Orthorhombic ZrWGe from first principles

The starting structure is a calculated one from the Alexandria database (agm002278952).

Our DFT code relaxed the cell in r2SCAN, with our DFT code's soft PAW datasets, plane waves to 500 eV, Gaussian smearing of 0.1 eV. That geometry also served for the hybrid HSE06 (our DFT code). A copy was also relaxed with PBEsol (our DFT code).

Computing times, on virtual CPUs of a shared AMD EPYC server
Method | k-points | One run
r2SCAN (our DFT code) | 5×9×4 | 79 s on 1 CPU
r2SCAN (VASP) | 5×9×4 | not given
PBEsol (our DFT code) | 5×9×4 | 53 s on 1 CPU
r2SCAN+SOC (our DFT code) | 5×9×4 | 99 s on 2 CPUs
HSE06 (our DFT code) | 5×9×4 | 58 s on 8 CPUs
HSEsol+SOC (our DFT code) | 5×9×4 | 3.9 min on 16 CPUs
One run is the wall time to compute the 12-atom cell from scratch, at fixed geometry with those k-points, plus any analysis of its bands, orbitals and charges, which differs between methods.

HSE06 tends to make a metal's bands too wide and its moments too large, so a GGA is often nearer to measurement. The density of states is a broadened average over interpolated bands, and can be 20% or more from the value at the Fermi level itself.

Property | Method and value
Formation energy (eV/atom) | r2SCAN gives −0.535, PBEsol gives −0.551
Volume per atom (Å³) | r2SCAN gives 17.46, PBEsol gives 17.11
Bulk modulus (GPa) | PBEsol gives 192
Density of states within 0.4 eV of E_F (states/eV per atom) | r2SCAN gives 0.39, HSE06 gives 0.33, PBEsol gives 0.42
Shear modulus (GPa) | PBEsol gives 101
Debye temperature from elasticity (K) | PBEsol gives 386

It has no band gap in r2SCAN, and the states at the Fermi level are mainly Zr d and W d. It has none in HSE06 or HSEsol+SOC either. The machine-learned potential SevenNet-0 disagrees on the shear modulus, giving 39 GPa.

At 0 K, PBEsol finds no imaginary vibration at the zone centre.

The crystal is orthorhombic (Pnma). Its primitive cell in POSCAR format:
ZrWGe
1.0
7.0272 0 0
0 3.5814 0
0 0 8.3246
Ge Zr W
4 4 4
Direct
0.75 0.25 0.3586
0.25 0.75 0.6414
0.75 0.75 0.8586
0.25 0.25 0.1414
0.5468 0.25 0.6666
0.4532 0.75 0.3334
0.9532 0.75 0.1666
0.0468 0.25 0.8334
0.6263 0.25 0.0579
0.3737 0.75 0.9421
0.8737 0.75 0.5579
0.1263 0.25 0.4421